Relaxed structures: HfTi3N4

In HfTi3N4, one Ti atom in 12 (site 2 of 2) was replaced by Zr, Sn or Pb. All runs used one cell of 32 atoms, in which the atoms and the lattice relaxed.

Zr substituting for Ti (site 2 of 2) in HfTi3N4 (R-3m), 1 in 12, relaxed in PBEsol (VASP):
{"group": "R-3m", "cell": {"a": 6.112, "c": 29.717}, "sites": [["Hf", "3a", 0, 0, 0], ["Hf", "9e", 0, 0.5, 0], ["N", "6c", 0, 0, 0.1263], ["N", "6c", 0, 0, 0.3778], ["N", "18h", 0, 0.5, 0.3774], ["N", "18h", 0.0087, 0.5043, 0.8753], ["Ti", "6c", 0, 0, 0.2474], ["Ti", "9d", 0, 0.5, 0.5], ["Ti", "18h", 0.0058, 0.5029, 0.7517], ["Zr", "3b", 0, 0, 0.5]]}

Sn substituting for Ti (site 2 of 2) in HfTi3N4 (R-3m), 1 in 12, relaxed in PBEsol (VASP):
{"group": "R-3m", "cell": {"a": 6.124, "c": 29.723}, "sites": [["Hf", "3b", 0, 0, 0.5], ["Hf", "9d", 0, 0.5, 0.5], ["N", "6c", 0, 0, 0.1221], ["N", "6c", 0, 0, 0.3734], ["N", "18h", 0.0014, 0.5007, 0.3746], ["N", "18h", 0.0023, 0.5011, 0.8775], ["Sn", "3a", 0, 0, 0], ["Ti", "6c", 0, 0, 0.2515], ["Ti", "9e", 0, 0.5, 0], ["Ti", "18h", 0.0127, 0.5064, 0.251]]}

Pb substituting for Ti (site 2 of 2) in HfTi3N4 (R-3m), 1 in 12, relaxed in PBEsol (VASP):
{"group": "R-3m", "cell": {"a": 6.178, "c": 29.913}, "sites": [["Hf", "3b", 0, 0, 0.5], ["Hf", "9d", 0, 0.5, 0.5], ["N", "6c", 0, 0, 0.1222], ["N", "6c", 0, 0, 0.3736], ["N", "18h", 0.0007, 0.5003, 0.1232], ["N", "18h", 0.0269, 0.5135, 0.3776], ["Pb", "3a", 0, 0, 0], ["Ti", "6c", 0, 0, 0.2493], ["Ti", "9e", 0, 0.5, 0], ["Ti", "18h", 0.0127, 0.5063, 0.2506]]}
